Relaxed structures: GaBO3

Biaxial strain was applied to GaBO3 in the (0001) plane. Positive strain is tensile. The atoms and the rest of the lattice relaxed, so that the only stress is the imposed one.

GaBO3 (R-3c), -3% biaxial strain in the (0001) plane, relaxed in PBE (VASP):
{"group": "R-3c", "cell": {"a": 4.493, "c": 14.773}, "sites": [["B", "6a", 0, 0, 0.25], ["Ga", "6b", 0, 0, 0], ["O", "18e", 0, 0.3055, 0.75]]}

GaBO3 (R-3c), -1.5% biaxial strain in the (0001) plane, relaxed in PBE (VASP):
{"group": "R-3c", "cell": {"a": 4.563, "c": 14.596}, "sites": [["B", "6a", 0, 0, 0.25], ["Ga", "6b", 0, 0, 0], ["O", "18e", 0, 0.3024, 0.75]]}

GaBO3 (R-3c), +1.5% biaxial strain in the (0001) plane, relaxed in PBE (VASP):
{"group": "R-3c", "cell": {"a": 4.702, "c": 14.277}, "sites": [["B", "6a", 0, 0, 0.25], ["Ga", "6b", 0, 0, 0], ["O", "18e", 0, 0.2963, 0.75]]}

GaBO3 (R-3c), +3% biaxial strain in the (0001) plane, relaxed in PBE (VASP):
{"group": "R-3c", "cell": {"a": 4.771, "c": 14.138}, "sites": [["B", "6a", 0, 0, 0.25], ["Ga", "6b", 0, 0, 0], ["O", "18e", 0, 0.2933, 0.75]]}

GaBO3 (R-3c), +3% biaxial strain in the (0001) plane, other dimensions held, relaxed in PBE (VASP):
{"group": "R-3c", "cell": {"a": 4.771, "c": 14.43}, "sites": [["B", "6a", 0, 0, 0.25], ["Ga", "6b", 0, 0, 0], ["O", "18e", 0, 0.2937, 0.75]]}
